Magnetic moments of Li2CoO2F (P-3m1)

The starting structure is Materials Project mp-764063.

Method
VASP relaxed the atoms and the lattice in PBE+U, with PBE PAW potentials (Li_sv, O, F, Co), a 520 eV cutoff, Gaussian smearing of 0.05 eV, U = 3.32 eV on Co d and 9×9×2 k-points along the computed cell's own vectors. r2SCAN was run once at that geometry, with no U, from the same starting spins. The spins are collinear and spin–orbit coupling is left out, so no moment has an orbital part. An atom's moment is the part within a sphere round it, so the atoms' moments needn't add up to the cell's.

Computing times, on virtual CPUs of a shared Intel Xeon server
Method | k-points | Work | Runs | Total CPU time
PBE+U (VASP) | 9×9×2 | 1 cell of 12 atoms, relaxed | 18 | 17 h
r2SCAN (VASP) | 9×9×2 | 1 cell of 12 atoms, fixed geometry | 1 | 13 min
A total includes any relaxation, mostly from another method's geometry, and further runs for band edges, spin states, other properties or references, whose cells and meshes can differ.

The PBE+U formation energy is against the pure elements, each relaxed by the same method but with no U on Co. It includes the fitted corrections of Wang et al. (2021) that the Materials Project uses: −0.687 eV for each O, −0.462 eV for each F and −1.638 eV for each Co. In a test on known compounds, such values lay typically 0.05 eV per atom from measured enthalpies, and over 0.18 in one case of ten. It doesn't show whether the crystal is stable against other compounds.

Structure
The crystal is trigonal, P-3m1 (No. 164), with a = 2.838 Å, c = 14.118 Å. These and the sites are of the conventional cell, and the computed one has 12 atoms.

Element | Site | Position | Spin moment in PBE+U (μB) | Spin moment in r2SCAN (μB)
Li | 2d | 2/3, 1/3, 0.3335 | 0.00 | 0.00
Li | 1a | 0, 0, 0 | 0.00 | 0.00
Li | 1b | 0, 0, 1/2 | 0.00 | 0.00
O | 2d | 2/3, 1/3, 0.0937 | 0.00 | 0.00
O | 2c | 0, 0, 0.2393 | 0.00 | 0.00
F | 2d | 1/3, 2/3, 0.4165 | 0.00 | 0.00
Co | 2d | 1/3, 2/3, 0.1665 | 0.00 | 0.00

Results
Property | Method and value
Net spin moment of the 12-atom cell | PBE+U gives 0.00 μB, r2SCAN gives 0.01 μB
Formation energy | PBE+U gives −2.249 eV/atom
Volume | PBE+U gives 8.21 Å³ per atom

In PBE+U the state given has no atom with a moment of 0.1 μB or more, and a gap at the computed k-points. Its spins started with sizes of 0.6 μB on Co. The crystal was first relaxed from a start with parallel spins, and two other patterns of signs were then tried at that geometry. Both ended with much the same moments as the first. An order that wasn't tried may lie lower. The same was done from high starting moments on Co, which ended 87 meV per atom higher, with up to 3.0 μB on Co. The relaxation kept the symmetry of the atoms and their starting spins. Any distortions of under 0.02 Å were then averaged out.